Fe2NiF6 (P42/mnm)

The starting structure is that of LiV2F6 (P42/mnm), with V replaced by Fe, and Li replaced by Ni.

VASP relaxed the atoms and the lattice in PBE+U, with PBE PAW potentials (F, Fe_pv, Ni_pv), a 520 eV cutoff, Gaussian smearing of 0.05 eV, U = 5.3 eV on Fe d, U = 6.2 eV on Ni d and 5×5×3 k-points along the computed cell's own vectors. r2SCAN was run once at that geometry, with no U, from the same starting spins. The spins are collinear and spin–orbit coupling is left out, so no moment has an orbital part. An atom's moment is the part within a sphere round it, so the atoms' moments needn't add up to the cell's. In a test, such moments on V to Ni lay typically 0.2 to 0.4 μB from measured ordered moments. In a test, a search of spin orders like the one below ended with antiparallel spins for three in four known antiferromagnets, and with parallel ones for seven in eight ferromagnets.

Computing times, on virtual CPUs of a shared server
Method | k-points | Work | Runs | Total CPU time
PBE+U (VASP) | 5×5×3 | 1 cell of 18 atoms, relaxed | 6 | 3.8 h
r2SCAN (VASP) | 5×5×3 | 1 cell of 18 atoms, fixed geometry | 1 | 2.8 h
A total includes any relaxation, mostly from another method's geometry, and further runs for band edges, spin states, other properties or references, whose cells and meshes can differ.

The PBE+U formation energy is against the pure elements, each relaxed by the same method but with no U on Fe or Ni. It includes the fitted corrections of Wang et al. (2021) that the Materials Project uses: −0.462 eV for each F, −2.256 eV for each Fe and −2.541 eV for each Ni. In a test on known compounds, such values lay typically 0.05 eV per atom from measured enthalpies, and over 0.18 in one case of ten. It doesn't show whether the crystal is stable against other compounds.

The crystal is tetragonal (P42/mnm). Its 18-atom cell in fractional coordinates:
a, b, c = 4.774, 4.774, 9.731 Å; α, β, γ = 90°, 90°, 90°
F 0.6966 0.6966 0.6615
F 0.3034 0.3034 0.6615
F 0.2973 0.2973 0
F 0.2027 0.7973 0.5
F 0.7973 0.2027 0.5
F 0.7027 0.7027 0
F 0.3034 0.3034 0.3385
F 0.1966 0.8034 0.8385
F 0.8034 0.1966 0.8385
F 0.8034 0.1966 0.1615
F 0.1966 0.8034 0.1615
F 0.6966 0.6966 0.3385
Fe 0 0 0.6661
Fe 0.5 0.5 0.1661
Fe 0.5 0.5 0.8339
Fe 0 0 0.3339
Ni 0.5 0.5 0.5
Ni 0 0 0

Spin moments in μB, in the same order of atoms:
PBE+U: −0.01 −0.01 −0.01 0.01 0.01 −0.01 −0.01 0.01 0.01 0.01 0.01 −0.01 3.78 −3.78 −3.78 3.78 −1.84 1.84
r2SCAN: −0.02 −0.02 −0.02 0.02 0.02 −0.02 −0.02 0.02 0.02 0.02 0.02 −0.02 3.69 −3.69 −3.69 3.69 −1.74 1.74

Property | Method and value
Net spin moment of the 18-atom cell | PBE+U gives 0.00 μB, r2SCAN gives 0.00 μB
Formation energy | PBE+U gives −2.517 eV/atom
Volume | PBE+U gives 12.32 Å³ per atom

In PBE+U the state given has antiparallel spins that cancel, and a gap at the computed k-points. Its spins started with sizes of 5 μB on Fe and 3 μB on Ni. The crystal was first relaxed from a start with parallel spins, and two other patterns of signs were then tried at that geometry. The lower lay 13 meV per atom of Fe or Ni below the first state, so it was relaxed in its turn and is the one given. The first had parallel spins, with a net moment of 20.00 μB for this cell. An order that wasn't tried may lie lower. The relaxation kept the symmetry of the atoms and their starting spins. Any distortions of under 0.02 Å were then averaged out.